Relaxed structures: ScPd2Ag

One point defect at a time was put into ScPd2Ag: Sc vacancy; Pd-on-Ag antisite. The perfect cell has 32 atoms. Its lattice was held, and the atoms relaxed.

ScPd2Ag (P4/mmm), relaxed in PBEsol (our DFT code):
{"group": "P4/mmm", "cell": {"a": 4.091, "c": 3.785}, "sites": [["Ag", "1c", 0.5, 0.5, 0], ["Pd", "2e", 0, 0.5, 0.5], ["Sc", "1a", 0, 0, 0]]}

ScPd2Ag (P4/mmm), relaxed in optPBE-vdW (VASP):
{"group": "P4/mmm", "cell": {"a": 4.182, "c": 3.839}, "sites": [["Ag", "1c", 0.5, 0.5, 0], ["Pd", "2e", 0, 0.5, 0.5], ["Sc", "1a", 0, 0, 0]]}

ScPd2Ag (P4/mmm), relaxed in r2SCAN+D3(BJ) (our DFT code):
{"group": "P4/mmm", "cell": {"a": 4.107, "c": 3.775}, "sites": [["Ag", "1c", 0.5, 0.5, 0], ["Pd", "2e", 0, 0.5, 0.5], ["Sc", "1a", 0, 0, 0]]}

A neutral Sc vacancy in ScPd2Ag (P4/mmm), 32-atom cell, relaxed in r2SCAN (our DFT code):
{"group": "I4/mmm", "cell": {"a": 8.275, "c": 15.179}, "sites": [["Ag", "8f", 0.25, 0.25, 0.25], ["Ag", "8h", 0.2429, 0.2429, 0], ["Pd", "16n", 0, 0.2487, 0.3764], ["Pd", "16n", 0, 0.2503, 0.126], ["Sc", "2b", 0, 0, 0.5], ["Sc", "4c", 0, 0.5, 0], ["Sc", "4d", 0, 0.5, 0.25], ["Sc", "4e", 0, 0, 0.2491]]}

A neutral Sc vacancy in ScPd2Ag (P4/mmm), 32-atom cell, relaxed in PBEsol (our DFT code):
{"group": "I4/mmm", "cell": {"a": 8.181, "c": 15.139}, "sites": [["Ag", "8f", 0.25, 0.25, 0.25], ["Ag", "8h", 0.2435, 0.2435, 0], ["Pd", "16n", 0, 0.249, 0.3762], ["Pd", "16n", 0, 0.2498, 0.1257], ["Sc", "2b", 0, 0, 0.5], ["Sc", "4c", 0, 0.5, 0], ["Sc", "4d", 0, 0.5, 0.25], ["Sc", "4e", 0, 0, 0.2491]]}

A neutral Sc vacancy in ScPd2Ag (P4/mmm), 32-atom cell, relaxed in optPBE-vdW (VASP):
{"group": "I4/mmm", "cell": {"a": 8.364, "c": 15.355}, "sites": [["Ag", "8f", 0.25, 0.25, 0.25], ["Ag", "8h", 0.2428, 0.2428, 0], ["Pd", "16n", 0, 0.2485, 0.3764], ["Pd", "16n", 0, 0.251, 0.1263], ["Sc", "2b", 0, 0, 0.5], ["Sc", "4c", 0, 0.5, 0], ["Sc", "4d", 0, 0.5, 0.25], ["Sc", "4e", 0, 0, 0.249]]}

A neutral Sc vacancy in ScPd2Ag (P4/mmm), 32-atom cell, relaxed in r2SCAN+D3(BJ) (our DFT code):
{"group": "I4/mmm", "cell": {"a": 8.214, "c": 15.099}, "sites": [["Ag", "8f", 0.25, 0.25, 0.25], ["Ag", "8h", 0.2429, 0.2429, 0], ["Pd", "16n", 0, 0.249, 0.3764], ["Pd", "16n", 0, 0.2494, 0.1257], ["Sc", "2b", 0, 0, 0.5], ["Sc", "4c", 0, 0.5, 0], ["Sc", "4d", 0, 0.5, 0.25], ["Sc", "4e", 0, 0, 0.2492]]}

A neutral Pd-on-Ag antisite in ScPd2Ag (P4/mmm), 32-atom cell, relaxed in r2SCAN (our DFT code):
{"group": "I4/mmm", "cell": {"a": 8.275, "c": 15.179}, "sites": [["Ag", "2a", 0, 0, 0], ["Ag", "4c", 0, 0.5, 0], ["Ag", "4d", 0, 0.5, 0.25], ["Ag", "4e", 0, 0, 0.2483], ["Pd", "2b", 0, 0, 0.5], ["Pd", "16n", 0, 0.2487, 0.3739], ["Pd", "16n", 0, 0.2504, 0.1242], ["Sc", "8f", 0.25, 0.25, 0.25], ["Sc", "8h", 0.2432, 0.2432, 0.5]]}

A neutral Pd-on-Ag antisite in ScPd2Ag (P4/mmm), 32-atom cell, relaxed in PBEsol (our DFT code):
{"group": "I4/mmm", "cell": {"a": 8.181, "c": 15.139}, "sites": [["Ag", "2b", 0, 0, 0.5], ["Ag", "4c", 0, 0.5, 0], ["Ag", "4d", 0, 0.5, 0.25], ["Ag", "4e", 0, 0, 0.2515], ["Pd", "2a", 0, 0, 0], ["Pd", "16n", 0, 0.2488, 0.1259], ["Pd", "16n", 0, 0.2503, 0.3757], ["Sc", "8f", 0.25, 0.25, 0.25], ["Sc", "8h", 0.2438, 0.2438, 0]]}

A neutral Pd-on-Ag antisite in ScPd2Ag (P4/mmm), 32-atom cell, relaxed in optPBE-vdW (VASP):
{"group": "I4/mmm", "cell": {"a": 8.364, "c": 15.355}, "sites": [["Ag", "2a", 0, 0, 0], ["Ag", "4c", 0, 0.5, 0], ["Ag", "4d", 0, 0.5, 0.25], ["Ag", "4e", 0, 0, 0.2483], ["Pd", "2b", 0, 0, 0.5], ["Pd", "16n", 0, 0.2487, 0.374], ["Pd", "16n", 0, 0.2504, 0.1243], ["Sc", "8f", 0.25, 0.25, 0.25], ["Sc", "8h", 0.2432, 0.2432, 0.5]]}

A neutral Pd-on-Ag antisite in ScPd2Ag (P4/mmm), 32-atom cell, relaxed in r2SCAN+D3(BJ) (our DFT code):
{"group": "I4/mmm", "cell": {"a": 8.214, "c": 15.099}, "sites": [["Ag", "2b", 0, 0, 0.5], ["Ag", "4c", 0, 0.5, 0], ["Ag", "4d", 0, 0.5, 0.25], ["Ag", "4e", 0, 0, 0.2516], ["Pd", "2a", 0, 0, 0], ["Pd", "16n", 0, 0.2489, 0.1261], ["Pd", "16n", 0, 0.2503, 0.3757], ["Sc", "8f", 0.25, 0.25, 0.25], ["Sc", "8h", 0.2435, 0.2435, 0]]}
